Relaxed structures from a DFT study of interstitial As in GaSb (F-43m)

They can include metastable forms and reference structures, such as a clean host or a free molecule. Learned potentials proposed many of the starting structures, and made any amorphous part.

A periodic cell (AsGa64Sb64, atomic moments summing to 0.5 μB), relaxed in r2SCAN+rVV10:
129
Lattice="-12.2093 0 12.2093 0 12.2093 12.2093 -12.2093 12.2093 0" pbc="T T T"
Ga -0.082 0.038 0.076
Ga -2.991 0.042 2.988
Ga -6.093 3.096 3.022
Ga -9.158 6.117 3.044
Ga -12.211 9.152 3.063
Ga -9.162 12.213 3.051
Sb -4.573 4.602 4.569
Sb -7.634 7.639 4.574
Sb -10.686 10.686 4.576
Sb -13.727 13.749 4.574
Ga -5.969 0.264 5.974
Ga -9.17 3.102 6.099
Ga -3.03 3.091 6.088
Ga -12.218 6.116 6.106
Ga -6.102 6.122 6.099
Ga -0.028 6.081 6.094
Ga -9.16 9.164 6.104
Ga -12.21 12.216 6.101
Ga -6.107 12.213 6.107
Ga -9.161 15.261 6.104
Sb -7.634 4.606 7.628
Sb -10.687 7.638 7.629
Sb -4.578 7.638 7.632
Sb -13.735 10.685 7.621
Sb -7.632 10.685 7.631
Sb -10.685 13.737 7.631
Sb -13.737 16.791 7.637
Sb -16.74 13.827 7.659
Ga -15.254 12.216 9.142
Ga -9.254 0.089 9.229
Ga -12.197 3.046 9.163
Ga -6.111 3.099 9.168
Ga -15.21 6.05 9.164
Ga -9.165 6.117 9.163
Ga -3.056 6.112 9.159
Ga -18.271 9.077 9.213
Ga -12.216 9.161 9.158
Ga -6.106 9.163 9.159
Ga -9.159 12.213 9.158
Ga -3.054 12.213 9.16
Ga -12.209 15.263 9.159
Ga -6.106 15.263 9.16
Ga -9.165 18.307 9.156
Ga -12.225 21.387 9.201
Sb -10.684 4.583 10.685
Sb -13.734 7.626 10.684
Sb -7.632 7.637 10.686
Sb -16.8 10.712 10.671
Sb -10.683 10.685 10.682
Sb -4.58 10.686 10.685
Sb -13.737 13.738 10.684
Sb -7.633 13.738 10.685
Sb -19.832 13.752 10.673
Sb -16.788 16.81 10.698
Sb -10.689 16.789 10.687
Sb -13.754 19.842 10.695
Ga -9.163 3.045 12.198
Ga -15.269 3.066 12.201
Ga -12.212 6.109 12.216
Ga -6.111 6.117 12.222
Ga -15.272 9.161 12.197
Ga -9.16 9.161 12.215
Ga -3.076 9.152 12.218
Ga -18.329 12.216 12.213
Ga -12.211 12.211 12.21
Ga -6.104 12.216 12.209
Ga -15.265 15.266 12.211
Ga -9.163 15.263 12.208
Ga -12.215 18.319 12.211
Ga -6.106 18.308 12.213
Ga -9.201 21.398 12.209
Sb -13.737 4.576 13.734
Sb -16.792 7.634 13.729
Sb -10.681 7.626 13.737
Sb -19.851 10.684 13.733
Sb -13.732 10.679 13.737
Sb -7.624 10.686 13.735
Sb -22.899 13.744 13.742
Sb -16.791 13.737 13.733
Sb -10.685 13.738 13.738
Sb -4.577 13.751 13.723
Sb -19.839 16.765 13.716
Sb -13.739 16.792 13.736
Sb -7.637 16.798 13.724
Sb -10.69 19.844 13.737
Sb -13.746 22.869 13.743
Sb -16.807 19.848 13.757
Ga -15.254 6.12 15.248
Ga -21.367 18.275 15.232
Ga -12.203 3.064 15.266
Ga -18.316 9.164 15.255
Ga -12.193 9.16 15.277
Ga -15.264 12.209 15.258
Ga -9.143 12.217 15.255
Ga -18.316 15.26 15.264
Ga -12.215 15.266 15.262
Ga -15.267 18.317 15.264
Ga -18.315 21.387 15.292
Sb -7.655 13.825 16.739
Sb -16.701 22.966 16.701
Sb -13.737 7.635 16.788
Sb -16.791 10.685 16.788
Sb -10.672 10.715 16.805
Sb -19.844 13.733 16.787
Sb -13.74 13.736 16.787
Sb -22.893 16.788 16.788
Sb -16.794 16.792 16.788
Sb -10.697 16.814 16.775
Sb -19.872 19.804 16.763
Sb -13.746 19.846 16.792
Ga -9.243 9.105 18.331
Ga -15.26 9.165 18.315
Ga -12.221 12.218 18.325
Ga -15.27 15.262 18.311
Ga -18.32 18.315 18.319
Ga -15.279 21.383 18.302
Sb -18.94 22.366 18.972
Sb -13.737 10.684 19.849
Sb -16.788 13.736 19.843
Sb -10.684 13.764 19.817
Sb -19.845 16.781 19.843
Sb -13.709 16.757 19.831
Sb -22.972 19.793 19.868
Sb -16.722 19.773 19.856
As -20.841 22.292 20.793
Sb -13.746 13.747 22.894
Sb -16.789 16.79 22.892
Sb -19.869 19.819 22.935
Sb -23.005 22.959 22.994

A periodic cell (AsGa27Sb27, charge -1), relaxed in r2SCAN+rVV10:
55
Lattice="9.157 0 -9.157 0 9.157 -9.157 9.157 9.157 0" pbc="T T T"
Ga 15.279 15.297 -18.267
Sb 10.698 10.689 -16.824
Sb 13.789 13.681 -16.801
Sb 16.782 16.826 -16.722
Ga 9.13 12.123 -15.281
Ga 9.168 6.112 -15.232
Ga 6.058 9.145 -15.189
Ga 12.153 9.184 -15.209
Ga 15.301 12.205 -15.216
Sb 13.663 16.583 -13.889
Sb 10.65 13.684 -13.769
Sb 10.617 7.695 -13.683
Sb 13.731 10.691 -13.713
Sb 7.525 10.784 -13.679
Sb 16.83 13.723 -13.693
Ga 9.208 3.057 -12.152
Ga 12.173 6.122 -12.229
Ga 15.248 9.137 -12.194
Ga 9.03 9.184 -12.178
Ga 12.183 12.206 -12.191
Ga 15.253 15.252 -12.226
Ga 12.163 17.984 -12.246
Sb 5.219 9.81 -11.345
Sb 13.722 7.609 -10.674
Sb 10.655 10.663 -10.678
Sb 16.777 10.687 -10.685
Sb 13.723 13.734 -10.679
Sb 10.626 4.684 -10.632
Sb 7.569 7.62 -10.625
Sb 7.687 13.791 -10.605
Sb 10.594 16.706 -10.631
Ga 9.095 6.143 -9.156
Ga 6.095 3.055 -9.148
Ga 12.208 3.113 -9.118
Ga 12.191 9.135 -9.146
Ga 18.281 9.158 -9.14
Ga 9.171 12.185 -9.114
Ga 12.189 15.228 -9.129
Ga 6.063 9.174 -9.022
Sb 7.644 4.576 -7.638
Sb 10.661 7.619 -7.618
Sb 4.486 7.677 -7.607
Sb 7.667 10.665 -7.567
Sb 13.735 10.664 -7.633
Sb 10.691 13.706 -7.574
Ga 12.162 5.953 -6.222
Ga 6.135 6.195 -6.225
Ga 3.096 3.025 -6.068
Ga 9.25 9.182 -6.005
Sb 4.579 4.752 -4.726
Sb 7.63 7.642 -4.585
Sb 10.804 10.664 -4.448
Ga 9.144 6.074 -3.087
Ga 6.06 3.396 -3.03
As 3.826 2.855 -2.17

A periodic cell (AsGa27Sb27, charge -1), relaxed in r2SCAN+rVV10:
55
Lattice="9.157 0 -9.157 0 9.157 -9.157 9.157 9.157 0" pbc="T T T"
Ga 15.168 15.217 -18.223
Sb 10.662 10.673 -16.764
Sb 16.757 16.764 -16.764
Sb 13.719 13.625 -16.704
Ga 6.099 9.137 -15.22
Ga 12.199 9.155 -15.233
Ga 9.121 12.141 -15.198
Ga 18.297 15.241 -15.233
Sb 13.674 16.769 -13.76
Sb 10.686 7.606 -13.714
Sb 13.741 10.669 -13.705
Sb 16.744 13.729 -13.726
Sb 10.562 13.793 -13.718
Sb 7.634 10.613 -13.646
Ga 12.225 12.329 -12.334
Ga 6.13 6.165 -12.173
Ga 3.073 9.143 -12.17
Ga 6.112 12.182 -12.159
Ga 12.151 6.075 -12.117
Ga 9.207 9.111 -12.125
Ga 15.142 9.073 -12.091
Ga 9.097 15.27 -12.109
Sb 10.634 4.324 -10.835
Sb 10.718 10.854 -10.812
Sb 16.745 10.655 -10.689
Sb 13.728 13.769 -10.7
Sb 7.76 7.53 -10.562
Sb 4.637 10.61 -10.632
Sb 7.579 13.748 -10.603
Sb 10.67 16.801 -10.642
Sb 13.589 7.64 -10.508
Ga 6.13 3.106 -9.179
Ga 3.066 12.151 -9.17
Ga 9.234 5.728 -9.123
Ga 3.047 6.097 -9.132
Ga 6.195 9.107 -9.103
Ga 18.274 9.157 -9.123
Ga 12.248 9.516 -9.128
Ga 9.155 12.202 -9.148
As 11.408 6.431 -8.302
Sb 9.992 8.605 -8.225
Sb 4.576 7.635 -7.608
Sb 7.633 10.71 -7.558
Sb 10.677 13.729 -7.607
Sb 7.583 4.535 -7.528
Sb 13.836 10.803 -7.55
Ga 12.118 6.056 -6.074
Ga 6.097 12.166 -6.081
Ga 3.075 3.102 -6.047
Ga 6.077 6.119 -6.046
Ga 9.112 9.158 -5.913
Sb 10.727 10.651 -4.572
Sb 4.582 4.609 -4.482
Sb 7.567 7.633 -4.473
Ga 9.083 12.075 -3.171

A periodic cell (AsGa64Sb64, charge +1), relaxed in r2SCAN+rVV10:
129
Lattice="-12.2093 0 12.2093 0 12.2093 12.2093 -12.2093 12.2093 0" pbc="T T T"
Ga -3.036 3.02 0.017
Ga -9.164 9.17 0.005
Ga -12.207 12.207 0.006
Ga -9.142 6.14 3.063
Ga -12.206 9.171 3.061
Ga -15.263 12.207 3.059
Ga -9.146 12.201 3.072
Ga -12.197 15.221 3.073
Ga -3.085 5.939 3.171
Sb -7.59 7.657 4.57
Sb -10.673 10.677 4.596
Sb -13.737 13.716 4.598
Sb -4.612 4.476 4.684
Ga -9.154 3.063 6.117
Ga -12.205 6.143 6.128
Ga -6.1 6.114 6.117
Ga -15.261 9.172 6.108
Ga -9.148 9.155 6.125
Ga -18.307 12.211 6.116
Ga -12.202 12.205 6.118
Ga -9.163 15.27 6.106
Ga -15.233 15.222 6.161
Sb -7.636 4.603 7.633
Sb -4.581 7.649 7.633
Sb -13.757 10.704 7.647
Sb -7.628 10.695 7.636
Sb -16.804 13.75 7.649
Sb -10.69 13.748 7.633
Sb -13.73 16.826 7.615
Sb -10.703 7.66 7.685
Ga -15.241 12.285 9.148
Ga -6.133 15.221 9.134
Ga -12.198 15.315 9.133
Ga -6.106 3.088 9.167
Ga -9.151 6.116 9.171
Ga -3.05 6.126 9.153
Ga -12.249 9.218 9.215
Ga -6.105 9.172 9.164
Ga -21.358 12.211 9.168
Ga -9.174 12.212 9.153
Ga -3.051 12.205 9.158
Sb -13.662 7.346 10.53
Sb -16.86 10.808 10.621
Sb -10.586 4.482 10.661
Sb -7.633 7.648 10.689
Sb -10.692 10.72 10.727
Sb -4.577 10.689 10.689
Sb -7.642 13.722 10.688
Sb -19.833 13.75 10.679
Sb -13.73 13.819 10.673
Sb -16.79 16.823 10.685
Sb -10.677 16.808 10.688
Sb -13.731 19.848 10.684
Ga -6.202 18.2 12.111
Ga -12.103 5.948 12.182
Ga -6.109 6.127 12.218
Ga -9.159 9.165 12.221
Ga -3.049 9.162 12.212
Ga -6.11 12.206 12.215
Ga -18.334 12.284 12.239
Ga -12.08 12.434 12.176
Ga -21.322 15.225 12.25
Ga -15.257 15.322 12.218
Ga -9.122 15.302 12.196
Ga -12.203 18.331 12.212
Ga -15.148 10.002 12.334
As -14.536 7.832 12.955
Sb -10.73 7.642 13.699
Sb -19.832 10.699 13.721
Sb -7.636 10.687 13.746
Sb -22.878 13.713 13.747
Sb -4.584 13.727 13.743
Sb -16.801 13.818 13.744
Sb -19.855 16.823 13.746
Sb -16.786 19.853 13.742
Sb -10.679 19.854 13.742
Sb -13.736 22.894 13.741
Sb -13.719 4.527 13.756
Sb -16.957 7.331 13.825
Sb -10.593 13.843 13.779
Sb -13.726 16.821 13.753
Sb -7.64 16.777 13.766
Sb -13.536 11.157 13.938
Ga -18.268 9.21 15.233
Ga -12.256 9.191 15.223
Ga -9.2 6.134 15.251
Ga -6.109 9.161 15.267
Ga -9.159 12.205 15.279
Ga -6.111 15.234 15.279
Ga -18.339 15.311 15.281
Ga -12.19 15.323 15.287
Ga -15.265 18.334 15.277
Ga -15.301 12.429 15.396
Sb -13.779 7.641 16.746
Sb -16.749 10.714 16.784
Sb -10.683 10.666 16.789
Sb -19.842 13.748 16.79
Sb -7.642 13.725 16.808
Sb -22.899 16.788 16.782
Sb -16.787 16.808 16.802
Sb -10.66 16.836 16.819
Sb -19.866 19.854 16.775
Sb -13.732 19.858 16.798
Sb -16.791 22.895 16.792
Sb -13.7 13.845 16.88
Ga -12.221 6.134 18.272
Ga -15.254 9.164 18.32
Ga -18.318 12.212 18.303
Ga -12.197 12.206 18.312
Ga -18.349 18.322 18.294
Ga -21.354 21.383 18.33
Ga -15.276 15.306 18.36
Sb -13.726 10.69 19.839
Sb -16.786 13.724 19.835
Sb -10.672 13.722 19.836
Sb -19.843 16.791 19.839
Sb -13.71 16.785 19.844
Sb -16.805 19.84 19.812
Sb -22.906 19.852 19.818
Sb -19.818 22.896 19.864
Ga -15.368 18.21 21.281
Ga -21.39 18.318 21.337
Ga -12.208 9.16 21.365
Ga -12.196 15.239 21.366
Ga -18.315 21.32 21.376
Sb -13.727 13.726 22.888
Sb -16.802 16.705 22.883
Sb -19.875 19.836 22.884
Sb -22.894 22.898 22.891

A periodic cell (AsGa27Sb27, charge +1), relaxed in r2SCAN+rVV10:
55
Lattice="9.157 0 -9.157 0 9.157 -9.157 9.157 9.157 0" pbc="T T T"
Sb 10.627 10.723 -16.787
Sb 13.741 13.755 -16.794
Sb 16.792 16.857 -16.832
Ga 12.218 9.291 -15.297
Sb 7.587 10.783 -13.815
Sb 16.797 13.733 -13.771
Sb 10.697 13.789 -13.756
Sb 13.75 16.818 -13.751
Sb 13.745 10.722 -13.711
Sb 9.763 7.058 -12.809
Ga 6.135 6.144 -12.238
Ga 6.114 12.222 -12.19
Ga 12.229 12.283 -12.228
Ga 9.037 9.451 -12.139
Sb 13.774 7.694 -10.684
Sb 4.593 10.691 -10.688
Sb 16.812 10.745 -10.72
Sb 10.748 10.757 -10.672
Sb 7.655 13.765 -10.716
Sb 13.776 13.777 -10.719
Sb 10.703 16.82 -10.704
Sb 10.747 4.542 -10.63
Sb 7.597 7.684 -10.643
Ga 6.123 3.091 -9.184
Ga 3.092 6.13 -9.209
Ga 9.186 6.136 -9.183
Ga 6.088 9.172 -9.15
Ga 9.133 12.219 -9.18
Ga 6.123 15.248 -9.172
Ga 12.222 9.179 -9.149
Ga 3.092 12.166 -9.122
Sb 7.638 4.638 -7.678
Sb 4.596 7.663 -7.666
Sb 7.626 10.699 -7.656
Sb 13.754 10.725 -7.659
Sb 10.729 13.697 -7.725
Sb 10.689 7.662 -7.644
Ga 9.178 15.28 -6.25
Ga 3.073 3.066 -6.107
Ga 9.15 3.15 -6.129
Ga 12.226 6.143 -6.126
Ga 6.138 6.152 -6.142
Ga 9.165 9.196 -6.129
Ga 15.25 9.182 -6.127
Ga 6.106 12.212 -6.137
As 2.483 7.002 -5.529
Sb 4.662 4.567 -4.607
Sb 7.648 7.669 -4.603
Sb 10.705 10.698 -4.603
Ga 3.07 0.029 -3.071
Ga 0.059 3.084 -3.076
Ga 9.175 6.152 -3.075
Ga 6.145 9.194 -3.068
Ga 3.188 6.056 -3.002
Ga 9.167 9.197 -0.056

A periodic cell (AsGa64Sb64, charge +1), relaxed in r2SCAN+rVV10:
129
Lattice="-12.2093 0 12.2093 0 12.2093 12.2093 -12.2093 12.2093 0" pbc="T T T"
Ga -6.112 6.118 0.003
Ga -6.106 3.064 3.054
Ga -9.146 6.108 3.054
Ga -3.096 6.146 3.069
Ga -12.199 9.14 3.059
Ga -0.137 3.185 3.17
Sb -4.576 4.579 4.581
Sb -7.616 7.645 4.562
Sb -10.661 10.676 4.568
Sb -13.746 13.713 4.594
Ga -2.996 3.07 6.065
Ga -12.202 6.094 6.108
Ga -6.089 6.124 6.089
Ga -9.15 9.127 6.115
Ga -15.252 9.153 6.108
Ga -18.321 12.206 6.114
Ga -12.177 12.2 6.103
Ga -6.117 12.203 6.093
Ga -9.152 15.263 6.114
Sb -16.654 13.699 7.527
Sb -7.576 4.552 7.608
Sb -4.566 7.636 7.626
Sb -13.689 10.658 7.617
Sb -7.635 10.677 7.625
Sb -10.674 13.736 7.632
Sb -13.712 16.801 7.625
Sb -10.648 7.565 7.668
Ga -18.042 15.333 8.979
Ga -2.998 6.144 9.142
Ga -6.104 9.147 9.14
Ga -18.321 9.172 9.147
Ga -15.203 12.19 9.142
Ga -3.097 12.198 9.144
Ga -12.192 15.274 9.149
Ga -9.133 0.085 9.219
Ga -9.059 6.042 9.193
Ga -12.171 9.132 9.154
Ga -9.146 12.208 9.156
Ga -6.114 15.268 9.156
Sb -19.381 13.643 10.438
Sb -10.876 4.649 10.648
Sb -13.729 7.624 10.662
Sb -7.603 7.63 10.707
Sb -16.704 10.626 10.656
Sb -10.676 10.685 10.679
Sb -4.602 10.674 10.682
Sb -13.703 13.734 10.67
Sb -7.63 13.739 10.684
Sb -16.701 16.822 10.679
Sb -10.674 16.793 10.684
Sb -13.694 19.869 10.677
As -10.45 2.196 11.579
Ga -20.54 15.26 12.056
Ga -15.221 9.128 12.214
Ga -3.099 9.104 12.176
Ga -21.37 9.166 12.206
Ga -9.147 9.167 12.208
Ga -18.153 12.141 12.22
Ga -12.197 12.207 12.213
Ga -6.111 12.208 12.21
Ga -3.088 15.248 12.202
Ga -15.207 15.264 12.202
Ga -9.153 15.263 12.211
Ga -18.236 18.341 12.201
Ga -12.195 18.32 12.205
Ga -12.276 6.162 12.29
Ga -0.206 12.077 12.256
Sb -13.817 4.607 13.742
Sb -16.806 7.662 13.729
Sb -10.688 7.666 13.747
Sb -19.834 10.73 13.691
Sb -13.725 10.684 13.736
Sb -7.627 10.686 13.743
Sb -16.721 13.743 13.741
Sb -10.675 13.737 13.736
Sb -4.593 13.734 13.744
Sb -13.707 16.797 13.741
Sb -7.631 16.795 13.733
Sb -10.672 19.843 13.735
Sb -19.718 16.892 13.825
Sb -16.771 19.837 13.758
Sb -13.86 22.771 13.786
Sb -23.267 13.614 13.973
Ga -18.322 9.203 15.247
Ga -21.353 12.24 15.237
Ga -9.207 6.128 15.28
Ga -12.209 9.182 15.29
Ga -15.229 12.204 15.283
Ga -9.155 12.212 15.267
Ga -3.091 12.198 15.275
Ga -18.251 15.236 15.285
Ga -12.189 15.264 15.266
Ga -15.232 18.309 15.272
Ga -18.313 21.364 15.262
Sb -13.734 7.639 16.793
Sb -16.782 10.692 16.789
Sb -10.673 10.701 16.809
Sb -13.705 13.737 16.797
Sb -7.621 13.736 16.787
Sb -19.839 13.754 16.78
Sb -22.895 16.815 16.831
Sb -16.776 16.795 16.791
Sb -10.667 16.793 16.794
Sb -19.838 19.84 16.786
Sb -13.716 19.841 16.803
Sb -16.801 22.883 16.809
Ga -12.2 6.151 18.348
Ga -15.251 9.168 18.317
Ga -12.189 12.223 18.348
Ga -15.289 15.229 18.284
Ga -9.148 15.253 18.31
Ga -18.314 18.311 18.313
Ga -21.347 21.38 18.32
Sb -13.735 10.7 19.849
Sb -16.815 13.737 19.83
Sb -19.844 16.8 19.843
Sb -13.821 16.819 19.771
Sb -16.799 19.853 19.836
Sb -10.683 13.779 19.873
Sb -22.877 19.883 19.862
Sb -19.86 22.925 19.863
Ga -12.349 15.289 21.278
Ga -12.175 9.219 21.385
Ga -21.367 18.326 21.372
Ga -15.289 18.319 21.363
Sb -13.792 13.72 22.882
Sb -16.804 16.798 22.894
Sb -19.84 19.858 22.891
Sb -22.888 22.961 22.949

A periodic cell (AsGa64Sb64, charge +1), relaxed in r2SCAN+rVV10:
129
Lattice="-12.2093 0 12.2093 0 12.2093 12.2093 -12.2093 12.2093 0" pbc="T T T"
Ga -6.112 6.111 0.001
Ga -6.108 3.058 3.058
Ga -9.146 6.111 3.053
Ga -3.099 6.146 3.076
Ga -12.203 9.147 3.061
Ga -0.118 3.167 3.154
Sb -4.588 4.585 4.586
Sb -7.619 7.64 4.57
Sb -10.658 10.693 4.551
Sb -13.743 13.712 4.591
Ga -9.148 3.054 6.108
Ga -3.011 3.082 6.066
Ga -12.193 6.1 6.107
Ga -6.099 6.128 6.112
Ga -9.153 9.141 6.106
Ga -15.254 9.154 6.106
Ga -12.182 12.204 6.097
Ga -6.112 12.201 6.097
Sb -16.677 13.7 7.537
Sb -7.592 4.555 7.631
Sb -4.561 7.642 7.631
Sb -13.69 10.655 7.617
Sb -7.639 10.679 7.626
Sb -10.674 13.734 7.628
Sb -13.713 16.796 7.622
Sb -10.649 7.58 7.66
Ga -18.081 15.319 9.011
Ga -2.994 6.148 9.142
Ga -6.111 9.151 9.145
Ga -15.204 12.196 9.14
Ga -3.094 12.201 9.143
Ga -9.101 6.045 9.207
Ga -12.173 9.137 9.16
Ga -9.151 12.211 9.16
Ga -21.333 12.28 9.223
Ga -12.194 15.268 9.151
Ga -6.111 15.267 9.156
Sb -19.35 13.558 10.48
Sb -10.976 4.73 10.621
Sb -16.687 10.602 10.643
Sb -13.741 7.634 10.666
Sb -7.609 7.622 10.705
Sb -10.673 10.681 10.685
Sb -4.598 10.67 10.68
Sb -13.705 13.73 10.676
Sb -7.628 13.737 10.684
Sb -16.7 16.817 10.675
Sb -10.678 16.793 10.681
Sb -13.693 19.871 10.678
As -10.493 2.305 11.487
Ga -20.522 15.148 12.094
Ga -15.225 9.125 12.22
Ga -3.091 9.114 12.182
Ga -21.364 9.164 12.206
Ga -9.145 9.164 12.209
Ga -18.095 12.091 12.249
Ga -12.195 12.208 12.216
Ga -6.108 12.208 12.21
Ga -3.086 15.248 12.2
Ga -15.207 15.268 12.206
Ga -9.154 15.266 12.206
Ga -18.238 18.337 12.193
Ga -12.193 18.327 12.209
Ga -12.317 6.198 12.324
Ga -0.173 12.104 12.259
Sb -16.807 7.651 13.731
Sb -19.818 10.706 13.696
Sb -13.726 10.681 13.734
Sb -7.629 10.685 13.74
Sb -10.673 13.739 13.736
Sb -4.59 13.73 13.745
Sb -13.704 16.797 13.741
Sb -7.629 16.788 13.736
Sb -10.671 19.847 13.739
Sb -13.824 4.598 13.755
Sb -10.684 7.668 13.756
Sb -16.709 13.74 13.753
Sb -19.722 16.864 13.809
Sb -16.769 19.833 13.755
Sb -13.839 22.791 13.781
Sb -23.193 13.66 13.914
Ga -21.325 12.243 15.227
Ga -9.201 6.114 15.274
Ga -18.319 9.188 15.257
Ga -12.209 9.189 15.291
Ga -6.107 9.154 15.258
Ga -15.216 12.207 15.291
Ga -9.157 12.212 15.266
Ga -3.079 12.203 15.276
Ga -18.252 15.241 15.281
Ga -12.19 15.266 15.269
Ga -15.232 18.31 15.273
Sb -13.737 7.642 16.79
Sb -16.778 10.691 16.786
Sb -10.674 10.703 16.814
Sb -13.699 13.739 16.808
Sb -7.629 13.735 16.79
Sb -19.829 13.753 16.784
Sb -22.9 16.811 16.827
Sb -16.783 16.797 16.785
Sb -10.664 16.792 16.791
Sb -19.84 19.833 16.782
Sb -13.713 19.839 16.803
Sb -16.801 22.879 16.801
Ga -12.206 6.153 18.338
Ga -15.25 9.176 18.318
Ga -6.113 12.206 18.316
Ga -15.301 15.236 18.273
Ga -21.36 15.265 18.321
Ga -18.317 18.312 18.315
Ga -21.351 21.377 18.317
Ga -12.177 12.236 18.36
Sb -13.834 16.821 19.747
Sb -13.73 10.702 19.849
Sb -16.813 13.734 19.829
Sb -19.843 16.794 19.843
Sb -16.798 19.85 19.833
Sb -10.671 13.79 19.892
Sb -22.881 19.875 19.859
Sb -19.858 22.916 19.856
Ga -12.374 15.298 21.263
Ga -12.174 9.22 21.385
Ga -21.367 18.325 21.369
Ga -15.287 18.32 21.362
Ga -18.325 21.375 21.354
Sb -13.788 13.719 22.881
Sb -16.799 16.792 22.892
Sb -19.839 19.848 22.89
Sb -22.883 22.954 22.946

A periodic cell (AsGa27Sb27, atomic moments summing to 0.5 μB), relaxed in r2SCAN+rVV10:
55
Lattice="9.157 0 -9.157 0 9.157 -9.157 9.157 9.157 0" pbc="T T T"
Ga 18.233 18.287 -18.241
Sb 13.713 13.674 -16.821
Sb 16.72 16.709 -16.782
Sb 10.649 10.692 -16.749
Ga 9.162 12.228 -15.208
Sb 10.656 7.579 -13.757
Sb 7.629 10.637 -13.781
Sb 13.718 10.621 -13.759
Sb 16.776 13.674 -13.753
Sb 13.788 16.708 -13.833
Sb 10.727 13.747 -13.721
Ga 9.145 9.118 -12.235
Ga 12.201 12.142 -12.229
Ga 9.173 15.217 -12.209
Ga 15.277 15.224 -12.229
Sb 4.658 10.729 -10.762
Sb 7.579 13.64 -10.755
Sb 10.678 4.538 -10.697
Sb 7.628 7.597 -10.701
Sb 13.723 7.577 -10.704
Sb 10.661 10.644 -10.7
Sb 16.793 10.636 -10.711
Sb 13.736 13.685 -10.733
Sb 2.462 8.595 -10.128
As 9.815 15.807 -9.956
Ga 9.143 6.054 -9.172
Ga 6.08 9.117 -9.196
Ga 12.2 9.113 -9.19
Ga 3.046 12.144 -9.192
Ga 9.106 12.153 -9.18
Ga 15.277 12.18 -9.166
Ga 12.17 15.087 -9.154
Ga 6.085 15.169 -9.205
Sb 4.562 7.568 -7.654
Sb 10.667 7.6 -7.663
Sb 7.594 10.627 -7.651
Sb 13.735 10.638 -7.671
Sb 7.631 4.549 -7.621
Sb 10.66 13.589 -7.578
Ga 12.201 6.063 -6.166
Ga 6.12 6.081 -6.098
Ga 3.027 9.098 -6.126
Ga 9.143 9.119 -6.136
Ga 15.251 9.115 -6.149
Ga 12.23 12.125 -6.112
Ga 6.081 12.156 -6.122
Ga 9.14 15.193 -6.12
Sb 4.562 4.552 -4.618
Sb 7.662 7.611 -4.561
Sb 10.668 10.658 -4.631
Ga 12.355 9.199 -3.323
Ga 6.126 3.033 -3.159
Ga 3.036 6.06 -3.078
Ga 6.09 9.111 -3.062
Ga 9.166 12.168 -3.069

A periodic cell (AsGa27Sb27, atomic moments summing to 0.5 μB), relaxed in r2SCAN+rVV10:
55
Lattice="9.157 0 -9.157 0 9.157 -9.157 9.157 9.157 0" pbc="T T T"
Sb 13.747 13.7 -16.831
Sb 16.811 16.752 -16.825
Sb 10.721 10.754 -16.718
Ga 9.275 12.332 -15.148
Sb 13.948 16.742 -14.031
Sb 10.666 7.616 -13.75
Sb 16.805 13.681 -13.764
Sb 7.696 10.738 -13.731
Sb 13.729 10.683 -13.743
Sb 10.789 13.884 -13.637
Ga 9.151 9.137 -12.213
Ga 12.227 12.199 -12.188
Ga 15.266 15.21 -12.239
As 12.593 16.221 -11.752
Sb 10.654 4.558 -10.709
Sb 7.602 7.607 -10.727
Sb 13.713 7.604 -10.707
Sb 4.611 10.741 -10.655
Sb 10.672 10.674 -10.698
Sb 16.774 10.653 -10.708
Sb 7.571 13.667 -10.693
Sb 13.795 13.642 -10.63
Sb 10.331 16.642 -10.417
Ga 12.198 3.069 -9.175
Ga 9.106 6.072 -9.191
Ga 6.071 9.104 -9.189
Ga 12.192 9.13 -9.187
Ga 9.123 12.164 -9.165
Ga 6.148 2.977 -9.115
Ga 12.193 15.175 -9.119
Ga 9.09 0.154 -9.006
Sb 4.532 7.608 -7.655
Sb 10.656 7.596 -7.688
Sb 7.603 10.623 -7.656
Sb 7.652 4.54 -7.61
Sb 13.721 10.641 -7.645
Sb 10.659 13.644 -7.607
Ga 6.284 0.107 -6.218
Ga 6.062 6.063 -6.157
Ga 12.247 6.107 -6.206
Ga 3.054 9.137 -6.098
Ga 9.12 9.076 -6.139
Ga 12.191 12.134 -6.099
Ga 6.106 12.175 -6.134
Ga 9.168 15.214 -6.113
Sb 4.543 4.549 -4.613
Sb 7.567 7.59 -4.611
Sb 10.631 10.621 -4.612
Ga 6.08 3.043 -3.092
Ga 3.03 6.074 -3.075
Ga 6.077 9.127 -3.071
Ga 9.154 12.165 -3.075
Ga 3.093 0.177 -3.031
Ga 9.033 6.07 -3.036
Ga 6.091 6.082 -0.033

A periodic cell (AsGa27Sb27, atomic moments summing to 0.5 μB), relaxed in r2SCAN+rVV10:
55
Lattice="9.157 0 -9.157 0 9.157 -9.157 9.157 9.157 0" pbc="T T T"
Sb 10.639 10.703 -16.932
Sb 13.727 13.776 -16.804
Sb 16.755 16.81 -16.791
Ga 9.113 6.168 -15.209
Ga 9.242 12.105 -15.236
Ga 15.206 12.257 -15.234
Ga 11.721 9.376 -15.062
Sb 7.623 10.685 -13.72
Sb 13.623 10.763 -13.744
Sb 10.684 13.731 -13.743
Sb 16.748 13.766 -13.713
Sb 13.717 16.812 -13.731
Sb 10.406 7.723 -13.512
Ga 12.161 12.233 -12.151
Ga 18.29 12.226 -12.208
Ga 9.18 15.257 -12.208
Ga 15.215 15.278 -12.184
Ga 8.965 9.211 -11.995
Sb 16.707 10.661 -10.794
Sb 10.676 4.63 -10.737
Sb 13.711 7.653 -10.723
Sb 4.559 10.744 -10.709
Sb 13.695 13.731 -10.683
Sb 7.632 13.762 -10.678
Sb 10.68 16.813 -10.678
Sb 7.516 7.63 -10.564
Sb 10.628 10.736 -10.615
Ga 12.212 3.127 -9.199
Ga 9.161 6.091 -9.159
Ga 15.243 6.141 -9.186
Ga 3.075 6.151 -9.165
Ga 12.194 9.172 -9.175
Ga 18.219 9.158 -9.23
Ga 15.251 12.188 -9.204
Ga 6.169 9.388 -9.146
Ga 9.194 12.339 -9.076
Sb 5.111 7.327 -7.991
Sb 7.795 4.378 -7.687
Sb 13.725 10.693 -7.65
Sb 10.682 7.639 -7.647
Sb 10.729 13.862 -7.553
Sb 7.683 10.795 -7.547
Ga 6.086 0.023 -6.1
Ga 3.069 3.064 -6.112
Ga 6.384 5.883 -6.144
Ga 12.2 6.12 -6.106
Ga 9.194 9.167 -6.105
As 4.169 7.708 -5.647
Sb 4.611 4.595 -4.621
Sb 7.685 7.609 -4.612
Sb 10.686 10.724 -4.576
Ga 6.025 9.127 -3.193
Ga 3.041 0.022 -3.05
Ga 6.109 3.084 -3.07
Ga 3.045 6.167 -3.144
